Relaxed structures from a DFT study of interstitial N in MgO (Fm-3m)

They can include metastable forms and reference structures, such as a clean host or a free molecule. Learned potentials proposed many of the starting structures, and made any amorphous part.

A periodic cell (Mg39NO39, charge -3), relaxed in r2SCAN:
79
Lattice="-6.306 4.204 6.306 -6.306 -6.306 4.204 6.306 4.204 6.306" pbc="T T T"
O -2.133 -2.134 2.126
O -0.012 -0.093 2.14
Mg -2.127 -0.008 2.136
Mg -4.211 -4.29 4.221
O -4.175 -2.122 4.211
Mg -2.135 -2.134 4.239
Mg -4.17 0.018 4.227
Mg -0.065 0.022 4.218
Mg -2.131 2.087 4.213
Mg 2.034 2.103 4.224
O -2.117 -0.095 4.31
O -4.298 2.069 4.295
O -0.021 2.094 4.306
Mg -6.43 -4.154 6.24
O -4.226 -4.222 6.329
O -4.167 0.011 6.33
O -6.367 2.028 6.322
Mg -4.225 2.053 6.334
O -2.106 2.061 6.348
Mg -0.022 2.06 6.343
O 2.079 2.063 6.339
Mg -6.32 4.057 6.335
O -4.147 4.076 6.344
O 4.186 4.098 6.326
Mg -2.133 4.16 6.333
Mg -4.212 -2.115 6.381
O -2.136 -2.147 6.355
Mg -6.322 -0.033 6.365
Mg -2.119 -0.03 6.359
O -0.04 -0.036 6.358
O -0.031 4.179 6.354
Mg 2.113 4.189 6.367
O -6.061 -1.878 6.721
Mg -8.423 -0.052 8.412
Mg -0.014 -0.075 8.439
O -2.125 -0.035 8.444
O -4.334 2.048 8.353
Mg 2.11 2.046 8.396
Mg -6.361 2.069 8.438
Mg -2.18 2.074 8.435
O -0.017 2.075 8.39
O 2.004 4.094 8.44
Mg -4.252 4.163 8.441
O -2.12 4.238 8.377
Mg -0.043 4.196 8.402
O -8.442 -2.098 8.492
Mg -6.329 -2.12 8.536
O -4.142 -2.135 8.535
Mg -2.109 -2.133 8.477
O -6.367 0.044 8.527
Mg -4.246 -0.034 8.454
O 0.256 -0.441 10.28
O -2.569 2.357 10.265
Mg 0.177 2.253 10.358
O -8.443 -0.016 10.544
O -4.3 -0.039 10.524
Mg -4.365 2.081 10.525
Mg -2.186 4.185 10.515
O -0.01 4.214 10.509
O -4.345 4.276 10.542
O -2.142 6.251 10.524
Mg -0.037 6.255 10.521
Mg -6.35 -0.021 10.551
Mg -2.088 0.03 10.632
O -6.381 2.084 10.564
O -0.872 1.263 11.326
Mg -8.456 -0.024 12.639
O -6.346 -0.04 12.62
Mg -2.086 1.98 12.555
Mg -6.348 2.065 12.646
O -4.302 2.1 12.641
Mg -4.229 4.152 12.609
O -2.127 4.178 12.619
Mg -2.143 6.255 12.625
Mg -4.213 -0.028 12.651
N -2.26 -0.157 12.77
O -6.355 1.971 14.664
Mg -4.234 2.06 14.74
O -4.168 4.179 14.674

A periodic cell (Mg39NO39, charge -1), relaxed in r2SCAN:
79
Lattice="-6.306 4.204 6.306 -6.306 -6.306 4.204 6.306 4.204 6.306" pbc="T T T"
O -2.127 -2.098 2.099
Mg -2.13 -0.018 2.124
O -0.078 -0.037 2.101
Mg -4.286 -4.188 4.007
Mg -2.117 -2.154 4.225
O -4.235 -2.096 4.187
Mg -4.212 -0.013 4.225
O -2.129 -0.011 4.22
Mg -0.012 0.032 4.201
O -4.215 2.088 4.217
Mg -2.14 2.115 4.255
O -0.109 2.119 4.307
Mg 2.077 2.123 4.358
O -4.258 4.159 6.241
Mg -6.471 -4.194 6.32
Mg -4.25 -2.147 6.349
O -2.085 -2.092 6.333
O -6.409 -2.026 6.311
Mg -6.314 0.008 6.313
O -4.212 -0.008 6.313
Mg -2.126 -0.004 6.309
O -0.024 0.012 6.317
O -6.318 2.101 6.32
Mg -4.218 2.116 6.335
O -2.143 2.112 6.345
Mg -0.055 2.124 6.339
O 0.002 4.213 6.339
O 4.188 4.214 6.321
Mg 6.288 4.207 6.32
O 2.087 2.116 6.353
N -4.596 -4.116 6.684
O -8.439 -2.098 8.409
Mg -6.32 -2.106 8.417
Mg -2.132 -2.093 8.423
Mg -8.378 0.003 8.379
O -6.274 0.02 8.38
Mg -4.212 0.02 8.412
O -2.123 0.018 8.411
Mg -0.05 0.006 8.388
Mg -6.317 2.114 8.426
O -4.219 2.133 8.426
Mg -2.123 2.125 8.427
O -0.005 2.093 8.422
Mg 2.09 2.116 8.406
Mg 0.01 4.188 8.427
O 2.092 4.207 8.421
Mg -4.238 4.317 8.438
O -4.21 -2.023 8.506
O -2.031 4.162 8.461
O -8.251 0.011 10.354
Mg -4.219 -2.071 10.539
Mg -6.275 0.008 10.481
O -4.208 0.031 10.533
Mg -2.13 0.009 10.505
O -0.05 0.002 10.478
O -6.302 2.122 10.526
Mg -4.215 2.125 10.519
O -2.122 2.099 10.527
Mg -0.025 2.109 10.537
Mg -2.116 4.21 10.524
O 0.001 4.217 10.525
Mg -8.446 -2.029 10.553
O -4.206 4.175 10.577
O -2.074 6.316 10.55
Mg 0.021 6.313 10.553
O -9.881 -0.191 11.987
O -6.247 0.012 12.634
Mg -4.207 0.005 12.63
O -2.16 0.001 12.624
Mg -6.3 2.133 12.613
O -4.217 2.104 12.634
Mg -2.137 2.13 12.625
Mg -4.224 4.206 12.621
O -2.127 4.232 12.619
Mg -2.1 6.318 12.635
Mg -8.203 0.021 12.693
O -6.326 2.109 14.713
Mg -4.218 2.085 14.711
O -4.229 4.206 14.66

A periodic cell (Mg39NO39, charge +1, atomic moments summing to 1.6 μB), relaxed in r2SCAN:
79
Lattice="-6.306 4.204 6.306 -6.306 -6.306 4.204 6.306 4.204 6.306" pbc="T T T"
Mg -0.01 -0.006 0.011
O -2.119 -2.172 2.122
Mg -2.126 -0.222 2.125
O -0.034 0.006 2.116
Mg -4.196 -4.225 4.188
O -4.212 -2.123 4.215
Mg -2.119 -2.147 4.241
Mg -4.229 -0.019 4.222
O -2.12 -0.049 4.249
Mg -0.018 -0.015 4.212
O -0.033 2.089 4.195
Mg 2.103 2.093 4.237
O -4.259 2.085 4.255
Mg -2.12 2.081 4.428
Mg -6.111 -4.217 6.31
O -4.163 -4.219 6.321
O -6.277 -2.076 6.315
Mg -4.196 -2.091 6.314
O -2.116 -2.122 6.321
Mg -6.297 0.008 6.312
O -4.211 -0.001 6.322
Mg -2.117 -0.034 6.331
O -0.011 -0.011 6.309
O -6.333 2.098 6.336
Mg -4.243 2.092 6.345
Mg 0.004 2.092 6.332
O 2.087 2.093 6.323
O -4.212 4.186 6.323
Mg -2.115 4.207 6.331
O -0.019 4.188 6.315
Mg 2.084 4.192 6.324
O 4.189 4.21 6.343
O -2.116 2.091 6.372
O -8.421 -2.141 8.394
Mg -6.315 -2.118 8.411
O -4.212 -2.116 8.423
Mg -2.118 -2.138 8.406
Mg -8.421 -0.018 8.425
O -6.321 -0.02 8.417
Mg -4.236 -0.019 8.408
O -2.118 -0.022 8.371
Mg 0.011 -0.022 8.395
Mg -6.308 2.071 8.428
O -4.226 2.083 8.428
Mg -2.119 2.105 8.412
O -0.019 2.076 8.416
Mg 2.064 2.058 8.427
Mg -4.203 4.171 8.423
O -2.121 4.194 8.414
Mg -0.044 4.163 8.422
O 2.048 4.154 8.424
Mg -2.111 -0.016 10.32
O -8.422 -0.025 10.511
Mg -6.34 -0.021 10.499
O -4.202 -0.015 10.544
O 0.03 -0.017 10.477
O -6.321 2.08 10.522
Mg -4.216 2.089 10.524
O -2.118 2.126 10.483
Mg -0.005 2.093 10.515
O -4.222 4.197 10.521
Mg -2.116 4.213 10.495
O -0.02 4.198 10.52
O -2.12 6.297 10.53
Mg -0.041 6.294 10.549
O -1.706 0.374 12.221
Mg -8.424 -0.016 12.623
O -6.381 -0.015 12.62
Mg -4.438 -0.024 12.629
Mg -6.338 2.104 12.619
O -4.201 2.066 12.619
Mg -2.112 2.283 12.615
Mg -4.233 4.204 12.616
O -2.116 4.238 12.615
Mg -2.12 6.289 12.616
N -2.455 -0.333 12.954
O -6.328 2.085 14.718
Mg -4.221 2.075 14.723
O -4.207 4.175 14.705

A periodic cell (Mg39NO39, charge +3), relaxed in r2SCAN:
79
Lattice="-6.306 4.204 6.306 -6.306 -6.306 4.204 6.306 4.204 6.306" pbc="T T T"
O -2.104 -2.181 2.113
Mg -2.055 -0.264 2.061
O -0.037 0.003 2.111
N -2.794 1.449 2.788
O -3.698 1.98 3.697
Mg -4.212 -4.219 4.199
Mg -2.102 -2.163 4.239
O -4.207 -2.131 4.208
Mg -4.218 -0.132 4.213
Mg 0.021 -0.028 4.221
O 0.039 2.1 4.195
Mg 2.1 2.097 4.217
O -2.054 -0.048 4.287
Mg -1.837 2.208 4.541
Mg -6.183 -4.213 6.296
O -4.197 -4.225 6.296
O -6.326 -2.12 6.305
Mg -4.204 -2.11 6.314
O -2.127 -2.102 6.32
Mg -6.301 0.015 6.297
O -4.206 0.044 6.271
O -0.011 0.013 6.326
O -6.274 2.1 6.271
O 2.1 2.099 6.324
O -4.205 4.137 6.261
Mg -6.301 4.186 6.298
O -0.025 4.194 6.306
Mg 2.084 4.179 6.281
O 4.194 4.211 6.346
Mg -2.107 -0.016 6.358
O -2.125 2.104 6.405
Mg 0.062 2.1 6.397
Mg -2.121 4.234 6.363
Mg -4.211 2.095 6.483
O -8.404 -2.114 8.424
Mg -6.277 -2.077 8.397
O -4.212 -2.099 8.399
Mg -2.133 -2.113 8.411
Mg -8.412 -0.006 8.414
O -6.309 -0.008 8.386
Mg -4.216 -0.017 8.405
O -2.103 -0.018 8.403
Mg -0.002 -0.013 8.416
Mg 2.082 2.043 8.418
Mg -6.299 2.065 8.43
O -0.007 2.094 8.448
Mg -4.211 4.197 8.434
O -2.129 4.193 8.437
Mg -0.064 4.183 8.42
O 2.016 4.162 8.363
O -4.217 2.095 8.456
Mg -2.102 2.102 8.456
Mg -6.39 -0.022 10.439
Mg -2.098 -0.015 10.395
O -8.437 -0.02 10.512
O -4.205 -0.011 10.471
O -0.025 -0.026 10.532
O -6.314 2.068 10.524
Mg -4.213 2.128 10.496
O -2.108 2.078 10.548
Mg -0.012 2.083 10.526
O -4.217 4.199 10.519
Mg -2.134 4.205 10.51
O 0.023 4.246 10.512
O -2.159 6.309 10.525
Mg -0.187 6.298 10.515
Mg -4.55 0.109 12.349
Mg -8.461 -0.005 12.615
O -6.413 -0.003 12.633
O -2.146 0.264 12.641
Mg -6.368 2.143 12.619
O -4.232 2.094 12.606
Mg -2.111 2.273 12.622
Mg -4.233 4.222 12.602
O -2.113 4.236 12.61
Mg -2.13 6.279 12.607
O -6.273 2.039 14.709
Mg -4.19 2.196 14.689
O -4.215 4.197 14.713

A periodic cell (Mg39NO39, charge -2, atomic moments summing to 0.8 μB), relaxed in r2SCAN:
79
Lattice="-6.306 4.204 6.306 -6.306 -6.306 4.204 6.306 4.204 6.306" pbc="T T T"
O -2.13 -2.131 2.129
Mg -2.138 -0.079 2.136
O 0 -0.061 2.128
Mg -4.194 -4.253 4.204
O -4.223 -2.14 4.23
Mg -2.134 -2.132 4.236
Mg -4.232 -0.034 4.23
Mg -0.045 -0.013 4.23
Mg 2.068 2.1 4.228
O -2.124 -0.098 4.297
O -4.299 2.069 4.285
Mg -2.136 2.072 4.278
O -0.005 2.09 4.272
O -4.217 -4.228 6.334
Mg -4.195 -2.105 6.348
O -2.121 -2.145 6.341
Mg -6.307 0.009 6.34
O -4.163 0.03 6.333
Mg -2.119 -0.03 6.343
O -0.027 -0.025 6.332
O -6.354 2.075 6.327
Mg -4.23 2.075 6.326
O -2.104 2.079 6.332
Mg -0.015 2.08 6.335
O 2.079 2.074 6.335
O -4.167 4.126 6.322
O 4.186 4.131 6.311
Mg -6.302 4.155 6.307
Mg -2.114 4.191 6.317
O -0.021 4.184 6.328
Mg -6.334 -4.274 6.375
Mg 2.081 4.173 6.355
O -6.072 -1.87 6.554
Mg -2.108 -2.139 8.441
Mg -0.003 -0.053 8.396
Mg -8.415 -0.016 8.419
Mg -4.236 -0.02 8.423
O -2.127 -0.041 8.423
Mg -6.332 2.086 8.432
O -4.282 2.076 8.373
Mg -2.15 2.09 8.391
O -0.039 2.058 8.416
Mg 2.053 2.05 8.446
O 2.002 4.1 8.436
Mg -4.22 4.175 8.422
O -2.121 4.248 8.359
Mg -0.047 4.152 8.44
O -8.427 -2.092 8.465
Mg -6.301 -2.097 8.451
O -4.165 -2.127 8.495
O -6.34 0.039 8.484
O 0.234 -0.255 10.275
O -2.353 2.346 10.261
Mg -2.18 -0.086 10.53
O -8.427 -0.003 10.527
Mg -6.33 -0.016 10.532
O -4.266 -0.026 10.509
O -6.336 2.086 10.544
Mg -4.246 2.107 10.501
O -4.292 4.247 10.53
Mg -2.151 4.216 10.506
O -0.035 4.181 10.53
O -2.131 6.273 10.524
Mg -0.035 6.263 10.529
Mg -0.083 2.026 10.581
O -1.173 0.944 11.664
Mg -8.436 -0.021 12.625
O -6.341 -0.034 12.62
Mg -4.278 -0.037 12.646
Mg -6.33 2.072 12.626
O -4.266 2.106 12.626
Mg -4.223 4.185 12.611
O -2.124 4.196 12.627
Mg -2.134 6.275 12.634
Mg -2.18 2.082 12.689
N -2.339 -0.245 12.853
O -6.337 2.013 14.674
Mg -4.235 2.069 14.739
O -4.162 4.179 14.666

A periodic cell (Mg39NO39, atomic moments summing to 0.8 μB), relaxed in r2SCAN:
79
Lattice="-6.306 4.204 6.306 -6.306 -6.306 4.204 6.306 4.204 6.306" pbc="T T T"
Mg -0.016 0.006 0.015
O -2.12 -2.143 2.124
O -0.017 -0.005 2.122
Mg -2.138 -0.138 2.164
Mg -4.198 -4.225 4.185
O -4.213 -2.13 4.218
Mg -2.121 -2.139 4.243
Mg -4.225 -0.018 4.22
Mg -0.024 -0.02 4.22
O -0.002 2.086 4.221
Mg 2.104 2.09 4.24
O -2.117 -0.1 4.298
O -4.288 2.079 4.283
Mg -2.111 2.041 4.377
Mg -6.13 -4.222 6.336
O -4.166 -4.221 6.323
Mg -4.198 -2.092 6.316
O -2.115 -2.136 6.338
O -6.247 -2.045 6.324
Mg -6.303 0.004 6.313
O -4.211 0.001 6.331
Mg -2.118 -0.038 6.337
O -0.011 -0.012 6.319
O -6.341 2.099 6.341
Mg -4.242 2.092 6.336
Mg 0.004 2.091 6.329
O 2.093 2.086 6.322
O -4.21 4.187 6.322
Mg -2.116 4.201 6.315
O -0.021 4.19 6.311
Mg 2.086 4.192 6.335
O 4.186 4.205 6.335
O -2.112 2.09 6.356
O -8.417 -2.129 8.405
Mg -6.318 -2.119 8.406
O -4.21 -2.12 8.429
Mg -2.117 -2.136 8.418
Mg -8.421 -0.015 8.416
O -6.329 -0.011 8.418
Mg -4.24 -0.018 8.407
O -2.121 -0.023 8.383
Mg 0.011 -0.023 8.4
Mg -6.319 2.085 8.427
O -4.228 2.088 8.416
Mg -2.118 2.104 8.406
O -0.024 2.071 8.41
Mg 2.067 2.065 8.428
O 2.02 4.119 8.427
Mg -4.204 4.174 8.42
O -2.119 4.202 8.402
Mg -0.038 4.159 8.424
Mg -2.134 -0.004 10.36
O 0.067 -0.022 10.441
O -2.131 2.161 10.447
O -8.421 -0.018 10.511
Mg -6.336 -0.018 10.497
O -4.231 -0.011 10.502
O -6.319 2.079 10.523
Mg -4.216 2.092 10.516
Mg -0.015 2.078 10.525
O -4.225 4.2 10.518
Mg -2.117 4.205 10.499
O -0.025 4.196 10.522
O -2.118 6.29 10.534
Mg -0.036 6.291 10.55
O -1.616 0.367 12.167
Mg -8.423 -0.018 12.623
O -6.375 -0.018 12.617
Mg -4.409 -0.028 12.611
Mg -6.334 2.1 12.621
O -4.225 2.094 12.61
Mg -2.115 2.215 12.604
Mg -4.226 4.196 12.615
O -2.116 4.218 12.616
Mg -2.119 6.295 12.631
N -2.511 -0.266 12.963
O -6.328 2.081 14.717
Mg -4.213 2.06 14.715
O -4.197 4.176 14.699

A periodic cell (Mg39NO39, charge +2, atomic moments summing to 0.8 μB), relaxed in r2SCAN:
79
Lattice="-6.306 4.204 6.306 -6.306 -6.306 4.204 6.306 4.204 6.306" pbc="T T T"
Mg -0.008 -0.01 0.008
O -2.115 -2.169 2.119
Mg -2.099 -0.224 2.109
O -0.03 0.009 2.117
Mg -4.186 -4.229 4.189
Mg -2.116 -2.151 4.228
O -4.21 -2.119 4.211
Mg -4.234 -0.017 4.224
O -2.117 -0.006 4.207
Mg -0.001 -0.014 4.213
O -4.25 2.091 4.243
O -0.026 2.089 4.201
Mg 2.113 2.092 4.242
Mg -2.096 2.089 4.464
Mg -6.072 -4.233 6.335
O -4.147 -4.219 6.318
O -6.314 -2.113 6.312
Mg -4.187 -2.096 6.311
O -2.118 -2.106 6.304
Mg -6.307 0.014 6.311
O -4.219 -0.008 6.309
Mg -2.117 -0.027 6.335
O -0.012 -0.009 6.305
O -6.326 2.1 6.329
Mg 0.015 2.094 6.343
O 2.092 2.1 6.33
O -4.212 4.185 6.322
Mg -2.118 4.206 6.344
O -0.018 4.188 6.324
Mg 2.085 4.195 6.311
O 4.189 4.219 6.346
Mg -4.242 2.094 6.356
O -2.113 2.09 6.387
O -8.42 -2.156 8.386
Mg -6.31 -2.122 8.419
O -4.213 -2.115 8.415
Mg -2.116 -2.136 8.4
Mg -8.419 -0.016 8.42
O -6.324 -0.027 8.409
Mg -4.244 -0.021 8.397
O -2.117 -0.02 8.363
Mg 0.009 -0.024 8.389
Mg -6.304 2.069 8.428
O -4.222 2.077 8.431
Mg -2.117 2.099 8.417
O -0.004 2.085 8.427
Mg 2.08 2.05 8.425
Mg -4.195 4.164 8.426
O -2.121 4.181 8.429
Mg -0.057 4.168 8.425
O 2.097 4.199 8.425
Mg -2.13 -0.023 10.296
O -8.422 -0.03 10.505
Mg -6.349 -0.021 10.489
O -4.208 -0.016 10.537
O 0.016 -0.022 10.495
O -6.326 2.084 10.521
Mg -4.226 2.087 10.518
O -2.116 2.089 10.52
Mg 0.001 2.089 10.513
O -4.216 4.193 10.524
Mg -2.12 4.215 10.504
O -0.019 4.194 10.519
O -2.121 6.302 10.532
Mg -0.056 6.298 10.547
O -1.68 0.255 12.233
Mg -8.429 -0.016 12.623
O -6.406 -0.016 12.62
Mg -4.492 -0.005 12.6
Mg -6.354 2.111 12.616
O -4.2 2.056 12.618
Mg -2.12 2.287 12.614
Mg -4.231 4.209 12.613
O -2.117 4.236 12.616
Mg -2.119 6.292 12.614
N -2.537 -0.217 12.99
O -6.326 2.086 14.715
Mg -4.224 2.078 14.726
O -4.211 4.17 14.708

A periodic cell (Mg39NO39, charge +3), relaxed in r2SCAN:
79
Lattice="-6.306 4.204 6.306 -6.306 -6.306 4.204 6.306 4.204 6.306" pbc="T T T"
O -0.176 0.001 2.049
O -2.135 -2.109 2.084
Mg -2.169 0.002 2.089
Mg -4.207 -4.066 4.166
O -4.218 -2.078 4.183
Mg -2.111 -2.074 4.163
Mg -4.215 0.002 4.194
O -2.155 0.015 4.215
O -4.211 2.142 4.227
Mg -2.124 2.087 4.15
O -0.002 2.075 4.174
Mg 2.104 2.116 4.233
Mg -0.176 0.019 4.364
Mg -6.375 -4.187 6.262
O -4.211 -4.25 6.278
O -6.3 -2.11 6.252
Mg -4.213 -2.064 6.273
O -2.107 -2.08 6.281
Mg -6.314 -0.002 6.296
O -4.224 -0.008 6.302
Mg -2.131 -0.013 6.316
O -0.025 0 6.349
Mg -4.211 1.979 6.287
O -6.284 2.145 6.295
O -2.101 2.116 6.286
Mg 0.026 2.088 6.308
O 2.096 2.097 6.313
O -3.76 4.246 6.398
N -3.427 4.268 7.656
O -2.167 4.248 7.963
O -8.393 -2.11 8.304
Mg -6.238 -2.112 8.304
O -4.201 -2.125 8.355
Mg -2.128 -2.101 8.38
Mg -8.411 0.016 8.377
O -6.307 -0.008 8.389
Mg -4.229 -0.034 8.41
O -2.125 -0.02 8.401
Mg -0.008 -0.023 8.409
Mg -6.398 2.049 8.374
Mg -2.099 1.97 8.386
O -4.235 2.132 8.409
O -0.037 2.143 8.394
Mg 2.102 2.115 8.386
Mg 0.143 4.218 8.376
O 2.115 4.222 8.403
Mg -4.752 4.082 8.91
Mg -8.104 -2.102 10.186
O -2.114 2.149 10.447
O -6.222 -2.103 10.467
Mg -4.2 -2.101 10.475
O -2.168 -2.114 10.464
Mg -0.193 -2.104 10.484
O -8.39 0.02 10.478
Mg -6.284 0.034 10.483
O -4.211 0.01 10.488
Mg -2.133 -0.01 10.492
O 0.021 -0.038 10.488
Mg -0.015 2.127 10.479
O -6.303 2.159 10.48
O -0.043 4.223 10.456
O -2.113 6.268 10.451
Mg -0.006 6.31 10.494
Mg -4.199 2.056 10.556
O -4.19 4.206 10.646
Mg -2.103 4.216 10.655
O -6.337 -0.018 12.583
Mg -4.207 0.002 12.587
O -2.133 0.016 12.568
Mg -8.39 0.143 12.582
Mg -6.311 2.111 12.602
O -4.218 2.094 12.579
Mg -2.095 2.102 12.576
Mg -4.217 4.213 12.648
O -2.092 4.215 12.635
Mg -2.134 6.308 12.611
Mg -4.2 2.091 14.551
O -6.282 2.09 14.736
O -4.212 4.16 14.736

A periodic cell (Mg39NO39, atomic moments summing to 0.8 μB), relaxed in r2SCAN:
79
Lattice="-6.306 4.204 6.306 -6.306 -6.306 4.204 6.306 4.204 6.306" pbc="T T T"
O -2.108 -2.087 2.106
Mg -2.11 0.012 2.099
O -0.034 0.028 2.089
Mg -4.193 -4.201 4.221
O -4.21 -2.104 4.197
Mg -2.106 -2.112 4.202
Mg -4.209 -0.006 4.205
O -2.105 -0.007 4.2
Mg 0.001 -0.005 4.194
O -4.18 2.072 4.213
Mg -2.105 2.094 4.205
O -0.014 2.097 4.2
Mg 2.067 2.081 4.206
Mg -2.099 -0.01 6.246
Mg -6.317 -4.196 6.3
O -4.219 -4.202 6.308
O -2.122 -2.153 6.268
O -6.314 -2.101 6.311
Mg -4.213 -2.104 6.306
Mg -6.328 -0.001 6.29
O -4.226 -0.013 6.301
O 0.049 0.011 6.264
O -6.322 2.092 6.31
Mg -4.207 2.096 6.335
O -2.099 2.11 6.302
Mg -0.003 2.098 6.31
O 2.104 2.107 6.307
O -0.011 4.203 6.305
O -1.582 -0.511 8.194
Mg -2.137 -2.302 8.407
O -8.41 -2.11 8.406
Mg -6.332 -2.128 8.408
O -4.226 -2.124 8.408
Mg -8.413 0.003 8.409
O -6.372 -0.006 8.412
Mg -4.412 -0.012 8.42
Mg 0.209 0.025 8.405
Mg -6.337 2.137 8.407
O 0.017 2.115 8.407
Mg 2.12 2.13 8.406
O -4.297 2.185 8.414
Mg -2.1 2.293 8.425
Mg -4.243 4.228 8.4
Mg 0.018 4.222 8.405
O 2.104 4.21 8.41
O -2.104 4.255 8.405
N -2.52 0.399 8.53
O -10.504 -2.092 10.512
Mg -8.413 -2.093 10.493
Mg -4.214 -2.09 10.508
O -2.118 -2.094 10.497
Mg -0.006 -2.098 10.478
O -8.416 -0.006 10.503
Mg -6.336 0.009 10.54
O -0.003 0.012 10.496
O -6.325 2.105 10.513
Mg -4.22 2.104 10.499
Mg -0.01 2.104 10.509
O -4.208 4.212 10.496
Mg -2.109 4.216 10.528
O -0.001 4.202 10.505
O -2.115 6.253 10.517
Mg 0.03 6.281 10.518
O -4.27 0.001 10.563
Mg -2.135 0.032 10.576
O -2.107 2.159 10.561
Mg -8.414 -0.01 12.596
O -6.319 -0.007 12.625
Mg -4.221 0.008 12.626
O -2.112 0.009 12.617
Mg -6.306 2.104 12.633
O -4.199 2.106 12.614
Mg -2.11 2.118 12.621
Mg -4.187 4.201 12.585
O -2.106 4.215 12.622
Mg -2.106 6.298 12.632
O -6.207 2.003 14.716
Mg -4.181 2.065 14.718
O -4.147 4.211 14.714

A periodic cell (Mg39NO39, charge -1), relaxed in r2SCAN:
79
Lattice="-6.306 4.204 6.306 -6.306 -6.306 4.204 6.306 4.204 6.306" pbc="T T T"
O -2.123 -2.129 2.124
Mg -2.151 -0.086 2.147
O 0.009 -0.024 2.118
Mg -6.317 -6.294 4.216
Mg -4.195 -4.227 4.186
O -4.214 -2.132 4.224
Mg -2.124 -2.131 4.238
Mg -4.233 -0.025 4.222
Mg -0.04 -0.012 4.217
O 0.014 2.092 4.239
Mg 2.1 2.091 4.239
O -2.127 -0.107 4.314
O -4.32 2.07 4.312
Mg -2.141 2.066 4.318
O -4.175 -4.223 6.327
Mg -4.199 -2.094 6.321
O -2.114 -2.142 6.34
Mg -6.307 0 6.316
O -4.203 0.006 6.337
Mg -2.12 -0.031 6.334
O -0.016 -0.012 6.319
O -6.35 2.095 6.346
Mg -4.244 2.088 6.336
O -2.113 2.092 6.339
Mg -0.005 2.091 6.322
O 2.093 2.081 6.323
O -4.2 4.18 6.322
Mg -2.112 4.201 6.314
O -0.021 4.19 6.312
Mg 2.084 4.189 6.349
O 4.19 4.175 6.3
Mg -6.174 -4.245 6.356
O -6.201 -2.005 6.356
O -8.416 -2.087 8.442
Mg -6.315 -2.114 8.406
O -4.203 -2.12 8.441
Mg -2.116 -2.138 8.417
Mg -8.419 -0.007 8.419
O -6.329 0.004 8.427
Mg -4.241 -0.018 8.408
O -2.125 -0.028 8.388
Mg 0.011 -0.026 8.396
Mg -6.322 2.094 8.429
O -4.232 2.086 8.409
Mg -2.119 2.099 8.4
O -0.035 2.063 8.403
Mg 2.057 2.064 8.436
O 1.987 4.094 8.434
Mg -4.204 4.175 8.419
O -2.119 4.212 8.391
Mg -0.039 4.153 8.432
Mg -2.157 -0.044 10.391
O 0.12 -0.045 10.387
O -2.159 2.194 10.403
O -8.418 -0.008 10.52
Mg -6.326 -0.018 10.51
O -4.245 -0.014 10.491
O -6.322 2.082 10.525
Mg -4.211 2.091 10.517
O -4.233 4.206 10.518
Mg -2.12 4.198 10.506
O -0.033 4.188 10.527
O -2.12 6.282 10.528
Mg -0.038 6.284 10.549
Mg -0.054 2.04 10.561
O -1.544 0.479 12.063
Mg -8.418 -0.02 12.623
O -6.351 -0.021 12.62
Mg -4.334 -0.039 12.644
Mg -6.328 2.092 12.621
O -4.249 2.113 12.613
Mg -4.225 4.194 12.613
O -2.119 4.207 12.621
Mg -2.121 6.293 12.634
Mg -2.151 2.159 12.653
N -2.439 -0.275 12.933
O -6.33 2.072 14.709
Mg -4.218 2.055 14.719
O -4.186 4.18 14.689

A periodic cell (Mg39NO39, charge +3), relaxed in r2SCAN:
79
Lattice="-6.306 4.204 6.306 -6.306 -6.306 4.204 6.306 4.204 6.306" pbc="T T T"
O -2.145 -2.117 2.067
Mg -2.156 -0.005 2.083
O -0.153 0.006 2.074
Mg -4.189 -4.052 4.038
O -4.21 -2.074 4.184
Mg -2.094 -2.069 4.151
Mg -4.211 0.019 4.187
O -2.146 0.023 4.21
O -4.21 2.148 4.236
Mg -2.13 2.112 4.178
O 0.018 2.093 4.152
Mg -0.155 0.065 4.333
Mg 2.111 2.079 4.259
O -3.992 -4.433 6.076
Mg -6.402 -4.227 6.263
O -6.265 -2.15 6.253
O -2.091 -2.074 6.264
Mg -4.191 -1.986 6.252
Mg -6.311 -0.015 6.263
O -4.219 0.006 6.276
Mg -2.122 0.012 6.311
O -0.027 0.016 6.33
Mg -4.199 2.03 6.312
O -6.285 2.13 6.297
O -2.114 2.149 6.3
Mg 0.001 2.114 6.311
O 2.092 2.108 6.302
N -3.699 4.707 7.888
O -2.332 4.418 8.178
O -4.196 -2.165 8.316
Mg -6.274 -2.13 8.338
Mg -6.459 1.942 8.326
O -8.42 -2.107 8.359
Mg -2.1 -2.107 8.384
O -6.313 -0.059 8.362
Mg -4.214 -0.062 8.392
Mg -8.415 -0.014 8.36
O -2.107 -0.029 8.391
Mg -0.02 -0.006 8.395
O -4.207 1.955 8.39
Mg -2.125 2.015 8.378
Mg 2.096 2.126 8.364
O -0.045 2.152 8.391
Mg 0.126 4.223 8.378
O 2.116 4.211 8.404
Mg -4.792 3.629 8.96
Mg -8.253 -2.076 10.339
O -8.355 0.051 10.446
O -6.237 2.178 10.419
O -0.043 4.223 10.445
O -2.108 6.297 10.446
O -6.276 -2.103 10.492
Mg -4.192 -2.113 10.477
O -2.128 -2.113 10.47
Mg -0.096 -2.094 10.505
Mg -6.276 0.003 10.458
O -4.201 -0.049 10.493
Mg -2.106 -0.027 10.479
O 0.028 -0.011 10.494
O -2.114 2.129 10.455
Mg -0.02 2.115 10.471
Mg 0.007 6.319 10.507
Mg -4.147 1.946 10.618
O -4.205 4.213 10.627
Mg -2.124 4.222 10.565
O -10.296 -1.888 10.722
O -6.272 0.009 12.578
Mg -4.191 -0.019 12.608
O -2.13 0.014 12.58
Mg -8.251 0.152 12.562
Mg -6.279 2.138 12.592
O -4.2 2.088 12.595
Mg -2.082 2.102 12.584
Mg -4.212 4.214 12.628
O -2.086 4.204 12.6
Mg -2.122 6.313 12.582
Mg -4.202 2.102 14.579
O -6.266 2.102 14.731
O -4.216 4.188 14.679
